Crystal record: Cd5Zn2O7 (C2/m)

This crystal was built from Mg5Zn2O7 (C2/m; itself made from MgO by substitution) by replacing Mg by Cd.

How was it computed?
PBEsol: plane-wave DFT, gave the structure
SevenNet-l3i5: machine-learned potential, relaxed for itself

Computing times, on virtual CPUs of a shared Intel Xeon (Granite Rapids) server
Method | k-points | One run
PBEsol | 9×9×5 | 41 s on 2 CPUs
HSEsol | 5×5×3 | 1.9 min on 6 CPUs
SevenNet-l3i5 | n/a | under 1 s on 1 CPU
One run is the wall time to compute the 14-atom cell from scratch, at fixed geometry with those k-points, plus any analysis of its bands, orbitals and charges, which differs between methods.

The density of states is a broadened average over interpolated bands, and can be 20% or more from the value at the Fermi level itself.

Where are the atoms?
The crystal is monoclinic (C2/m). Its primitive cell in extended XYZ format, in Å:
14
Lattice="-2.3087 5.0574 0.0056 2.3087 5.0574 0.0056 0 -1.0074 -7.1956" pbc="T T T"
O 0 3.679 -5.822
O 0 6.554 -4.695
O 0 -0.504 -3.598
O 0 2.554 -2.489
O 0 5.428 -1.362
O 0 8.434 -0.437
O 0 0.673 -6.747
Cd 0 8.651 -5.703
Cd 0 1.575 -4.662
Cd 0 4.554 -3.592
Cd 0 7.532 -2.522
Cd 0 0.456 -1.481
Zn 0 5.586 -6.7
Zn 0 3.522 -0.484

What is known of its stability?
At 0 K, SevenNet-l3i5 finds it unstable, with imaginary vibration at the zone centre (down to 114i cm⁻¹).

What does the calculation predict?
Method | Formation energy (eV/atom) | Volume per atom (Å³) | Bulk modulus (GPa) | Density of states within 0.4 eV of E_F (states/eV per atom)
PBEsol | −1.116 | 12.00 | n/a | 0.26
SevenNet-l3i5 | −1.066 | 12.72 | 132 | n/a

It has no band gap in PBEsol.